Relaxed structures: Zn2Al3

Films of Zn2Al3 were cut with (0001), (10-10) or (11-20) faces. Each has the bulk's composition, and bare surfaces. The in-plane lattice was held at the bulk's, and all atoms relaxed.

The (0001) surface of Zn2Al3 (P-3m1), 11.5 Å film, relaxed in r2SCAN:
5
Lattice="2.7927 0 0 -1.3963 2.4185 0 0 0 22.0694" pbc="T T F"
Al 1.396 0.806 6.575
Zn 0 1.612 8.832
Al 0 0 11.035
Zn 1.396 0.806 13.238
Al 0 1.612 15.495

The (0001) surface of Zn2Al3 (P-3m1), 11.5 Å film, relaxed in PBEsol:
5
Lattice="2.7963 0 0 -1.3981 2.4217 0 0 0 22.0694" pbc="T T F"
Al 1.398 0.807 6.567
Zn 0 1.614 8.826
Al 0 0 11.035
Zn 1.398 0.807 13.243
Al 0 1.614 15.502

The (10-10) surface of Zn2Al3 (P-3m1), 9.7 Å film, relaxed in r2SCAN:
20
Lattice="2.7927 0 0 0 11.4377 0 0 0 21.8794" pbc="T T F"
Al 0 6.789 6.595
Zn 0 2.176 6.695
Al 1.396 11.404 7.342
Al 0 4.464 8.079
Zn 0 9.166 8.101
Al 1.396 6.893 8.979
Zn 1.396 2.24 9.053
Al 0 0.008 9.751
Al 1.396 4.527 10.522
Zn 1.396 9.197 10.5
Zn 0 2.24 11.38
Al 0 6.91 11.357
Al 1.396 11.429 12.128
Zn 0 9.197 12.827
Al 0 4.545 12.9
Zn 1.396 2.272 13.779
Al 1.396 6.974 13.8
Al 0 0.034 14.537
Zn 1.396 9.262 15.184
Al 1.396 4.649 15.284

The (10-10) surface of Zn2Al3 (P-3m1), 9.7 Å film, relaxed in PBEsol:
20
Lattice="2.7963 0 0 0 11.4617 0 0 0 21.8794" pbc="T T F"
Al 0 6.827 6.608
Zn 0 2.149 6.698
Al 1.398 11.398 7.33
Al 0 4.456 8.032
Zn 0 9.175 8.112
Zn 1.398 2.228 9.047
Al 1.398 6.909 9.006
Al 0 11.457 9.747
Al 1.398 4.522 10.49
Zn 1.398 9.219 10.513
Zn 0 2.242 11.366
Al 0 6.94 11.389
Al 1.398 0.004 12.132
Zn 0 9.234 12.833
Al 0 4.553 12.874
Zn 1.398 2.287 13.767
Al 1.398 7.006 13.847
Al 0 0.063 14.55
Zn 1.398 9.312 15.181
Al 1.398 4.635 15.271

The (11-20) surface of Zn2Al3 (P-3m1), 9.8 Å film, relaxed in r2SCAN:
35
Lattice="11.4377 0 0 0 4.8371 0 0 0 21.3889" pbc="T T F"
Al 4.515 0.636 6.514
Al 6.923 4.201 6.514
Al 0 2.419 6.559
Zn 9.195 0.896 6.67
Zn 2.243 3.941 6.67
Al 6.893 1.722 7.813
Al 4.545 3.115 7.813
Al 0 0 7.869
Zn 2.27 1.542 7.854
Zn 9.168 3.295 7.854
Al 4.549 0.75 9.31
Al 0 2.419 9.312
Al 6.888 4.087 9.31
Zn 9.167 0.824 9.366
Zn 2.271 4.013 9.366
Al 0 0 10.694
Zn 2.275 1.606 10.694
Al 6.884 1.647 10.694
Al 4.554 3.19 10.694
Zn 9.163 3.231 10.694
Zn 9.167 0.824 12.023
Zn 2.271 4.013 12.023
Al 4.549 0.75 12.079
Al 0 2.419 12.077
Al 6.888 4.087 12.079
Al 0 0 13.52
Zn 2.27 1.542 13.535
Zn 9.168 3.295 13.535
Al 6.893 1.722 13.576
Al 4.545 3.115 13.576
Zn 9.195 0.896 14.718
Zn 2.243 3.941 14.718
Al 0 2.419 14.83
Al 4.515 0.636 14.875
Al 6.923 4.201 14.875

The (11-20) surface of Zn2Al3 (P-3m1), 9.8 Å film, relaxed in PBEsol:
35
Lattice="11.4617 0 0 0 4.8433 0 0 0 21.3889" pbc="T T F"
Al 4.516 0.64 6.494
Al 6.946 4.204 6.494
Al 0 2.422 6.554
Zn 9.216 0.897 6.678
Zn 2.245 3.946 6.678
Al 6.914 1.727 7.806
Al 4.548 3.116 7.806
Al 0 0 7.866
Zn 2.269 1.543 7.859
Zn 9.193 3.3 7.859
Al 4.548 0.747 9.302
Al 0 2.422 9.313
Al 6.914 4.096 9.302
Zn 9.192 0.824 9.368
Zn 2.27 4.02 9.368
Al 0 0 10.694
Zn 2.276 1.61 10.694
Al 6.906 1.652 10.694
Al 4.555 3.191 10.694
Zn 9.186 3.233 10.694
Zn 9.192 0.824 12.021
Zn 2.27 4.02 12.021
Al 4.548 0.747 12.087
Al 0 2.422 12.076
Al 6.914 4.096 12.087
Al 0 0 13.523
Zn 2.269 1.543 13.53
Zn 9.193 3.3 13.53
Al 6.914 1.727 13.583
Al 4.548 3.116 13.583
Zn 9.216 0.897 14.711
Zn 2.245 3.946 14.711
Al 0 2.422 14.835
Al 4.516 0.64 14.894
Al 6.946 4.204 14.894
